Relaxed structures: MnTe

Biaxial strain was applied to MnTe in the (100) plane. Positive strain is tensile. The atoms and the rest of the lattice relaxed, so that the only stress is the imposed one.

MnTe (Cmc21), -2.4% biaxial strain in the (100) plane, spin-polarized, relaxed in PBEsol:
{"group": "Cmc2_1", "cell": {"a": 4.505, "b": 7.195, "c": 7.012}, "sites": [["Mn", "4a", 0, 0.3313, 0.0013], ["Te", "4a", 0, 0.322, 0.6244]]}

MnTe (Cmc21), -2.4% biaxial strain in the (100) plane, spin-polarized, relaxed in r2SCAN:
{"group": "Cmc2_1", "cell": {"a": 4.603, "b": 7.493, "c": 7.151}, "sites": [["Mn", "4a", 0, 0.3326, 0.4974], ["Te", "4a", 0, 0.3244, 0.8769]]}

MnTe (Cmc21), -2.4% biaxial strain in the (100) plane, spin-polarized, relaxed in HSE06:
{"group": "Cmc2_1", "cell": {"a": 4.66, "b": 7.594, "c": 7.177}, "sites": [["Mn", "4a", 0, 0.3325, 0.4962], ["Te", "4a", 0, 0.3245, 0.8781]]}

MnTe (Cmc21), -1.2% biaxial strain in the (100) plane, spin-polarized, relaxed in PBEsol:
{"group": "Cmc2_1", "cell": {"a": 4.441, "b": 7.284, "c": 7.099}, "sites": [["Mn", "4a", 0, 0.3319, 0.5003], ["Te", "4a", 0, 0.3264, 0.874]]}

MnTe (Cmc21), -1.2% biaxial strain in the (100) plane, spin-polarized, relaxed in r2SCAN:
{"group": "Cmc2_1", "cell": {"a": 4.54, "b": 7.585, "c": 7.239}, "sites": [["Mn", "4a", 0, 0.3327, 0.499], ["Te", "4a", 0, 0.3287, 0.8753]]}

MnTe (Cmc21), -1.2% biaxial strain in the (100) plane, spin-polarized, relaxed in HSE06:
{"group": "Cmc2_1", "cell": {"a": 4.597, "b": 7.687, "c": 7.265}, "sites": [["Mn", "4a", 0, 0.3325, 0.4977], ["Te", "4a", 0, 0.3288, 0.8766]]}

MnTe (Cmc21), +1.2% biaxial strain in the (100) plane, spin-polarized, relaxed in PBEsol:
{"group": "Cmc2_1", "cell": {"a": 4.318, "b": 7.461, "c": 7.271}, "sites": [["Mn", "4a", 0, 0.3342, 0.5033], ["Te", "4a", 0, 0.333, 0.871]]}

MnTe (Cmc21), +1.2% biaxial strain in the (100) plane, spin-polarized, relaxed in r2SCAN:
{"group": "Cmc2_1", "cell": {"a": 4.427, "b": 7.77, "c": 7.415}, "sites": [["Mn", "4a", 0, 0.3337, 0.0016], ["Te", "4a", 0, 0.3354, 0.3727]]}

MnTe (Cmc21), +1.2% biaxial strain in the (100) plane, spin-polarized, relaxed in HSE06:
{"group": "Cmc2_1", "cell": {"a": 4.485, "b": 7.874, "c": 7.442}, "sites": [["Mn", "4a", 0, 0.333, 0.0004], ["Te", "4a", 0, 0.3356, 0.3739]]}

MnTe (Cmc21), +2.4% biaxial strain in the (100) plane, spin-polarized, relaxed in PBEsol:
{"group": "Cmc2_1", "cell": {"a": 4.26, "b": 7.549, "c": 7.357}, "sites": [["Mn", "4a", 0, 0.3355, 0.0045], ["Te", "4a", 0, 0.3357, 0.3698]]}

MnTe (Cmc21), +2.4% biaxial strain in the (100) plane, spin-polarized, relaxed in r2SCAN:
{"group": "Cmc2_1", "cell": {"a": 4.376, "b": 7.862, "c": 7.502}, "sites": [["Mn", "4a", 0, 0.3344, 0.0026], ["Te", "4a", 0, 0.3379, 0.3717]]}

MnTe (Cmc21), +2.4% biaxial strain in the (100) plane, spin-polarized, relaxed in HSE06:
{"group": "Cmc2_1", "cell": {"a": 4.434, "b": 7.967, "c": 7.53}, "sites": [["Mn", "4a", 0, 0.3335, 0.0014], ["Te", "4a", 0, 0.3381, 0.3729]]}

MnTe (Cmc21), +2.4% biaxial strain in the (100) plane, other dimensions held, spin-polarized, relaxed in PBEsol:
{"group": "Cmc2_1", "cell": {"a": 4.378, "b": 7.549, "c": 7.357}, "sites": [["Mn", "4a", 0, 0.3341, 0.5029], ["Te", "4a", 0, 0.3329, 0.8714]]}

MnTe (Cmc21), +2.4% biaxial strain in the (100) plane, other dimensions held, spin-polarized, relaxed in r2SCAN:
{"group": "Cmc2_1", "cell": {"a": 4.482, "b": 7.862, "c": 7.502}, "sites": [["Mn", "4a", 0, 0.3337, 0.0014], ["Te", "4a", 0, 0.3352, 0.3729]]}

MnTe (Cmc21), +2.4% biaxial strain in the (100) plane, other dimensions held, spin-polarized, relaxed in HSE06:
{"group": "Pmc2_1", "cell": {"a": 4.539, "b": 7.967, "c": 7.53}, "sites": [["Mn", "2a", 0, 0.3331, 0.9998], ["Mn", "2b", 0.5, 0.1669, 0.4997], ["Te", "2a", 0, 0.3352, 0.626], ["Te", "2b", 0.5, 0.1647, 0.1259]]}
